Relaxed structures: Al5BN6

In Al5BN6, every Al atom was replaced by Sc or In. Each began in the structure of Al5BN6, and the atoms and the lattice relaxed within its symmetry.

Sc5BN6 (P3m1), unstable to distortion according to a learned potential, relaxed in PBEsol (VASP):
{"group": "P3m1", "cell": {"a": 3.453, "c": 15.017}, "sites": [["B", "1b", "1/3", "2/3", 0.6847], ["N", "1b", "1/3", "2/3", 0.1227], ["N", "1b", "1/3", "2/3", 0.4738], ["N", "1b", "1/3", "2/3", 0.7797], ["N", "1c", "2/3", "1/3", 0.2981], ["N", "1c", "2/3", "1/3", 0.6551], ["N", "1c", "2/3", "1/3", 0.9473], ["Sc", "1b", "1/3", "2/3", 0.3349], ["Sc", "1b", "1/3", "2/3", 0.984], ["Sc", "1c", "2/3", "1/3", 0.1592], ["Sc", "1c", "2/3", "1/3", 0.5138], ["Sc", "1c", "2/3", "1/3", 0.8068]]}
